Computed properties of Au5Zn2Ga2 (C2/m)

The starting structure is a calculated one from the Alexandria database (agm005567398).

Structure relaxed by PBEsol in our DFT code. Relaxed separately: the machine-learned potential MACE-MPA-0.

Computing times, on virtual CPUs of a shared AMD EPYC server
Method | k-points | One run
PBEsol (our DFT code) | 8×6×8 | 98 s on 1 CPU
r2SCAN (VASP) | 8×6×8 | not given
HSE06 (our DFT code) | 8×6×8 | 2.4 min on 12 CPUs
HSEsol (our DFT code) | 8×6×8 | 87 s on 12 CPUs
MACE-MPA-0 | n/a | under 1 s on 1 CPU
One run is the wall time to compute the 9-atom cell from scratch, at fixed geometry with those k-points, plus any analysis of its bands, orbitals and charges, which differs between methods.

PBEsol: This metal's shear constants change too much with the k-mesh or smearing to give. The density of states is a broadened average over interpolated bands, and can be 20% or more from the value at the Fermi level itself.

data_Au5Zn2Ga2
_symmetry_space_group_name_H-M 'C2/m'
_symmetry_Int_Tables_number 12
_cell_length_a 14.383
_cell_length_b 4.05
_cell_length_c 5.499
_cell_angle_alpha 90
_cell_angle_beta 107.09
_cell_angle_gamma 90
loop_
_atom_site_label
_atom_site_fract_x
_atom_site_fract_y
_atom_site_fract_z
Zn1 0.43 0 0.2445
Ga1 0.2039 0 0.1638
Au1 0 0 0
Au2 0.1766 0 0.6786
Au3 0.6148 0 0.3079

Formation energy (eV/atom): PBEsol gives −0.161, MACE-MPA-0 gives −0.163
Volume per atom (Å³): PBEsol gives 17.01, MACE-MPA-0 gives 18.33
Bulk modulus (GPa): PBEsol gives 103, MACE-MPA-0 gives 80
Density of states at E_F (states/eV per atom): PBEsol gives 0.28
Highest phonon at Γ (cm⁻¹): PBEsol gives 189, MACE-MPA-0 gives 167

It has no band gap in PBEsol. It has none in HSE06 or HSEsol either. r2SCAN in our DFT code has no result, as its relaxation didn't settle in 14 steps.

At 0 K, PBEsol finds no imaginary vibration at the zone centre.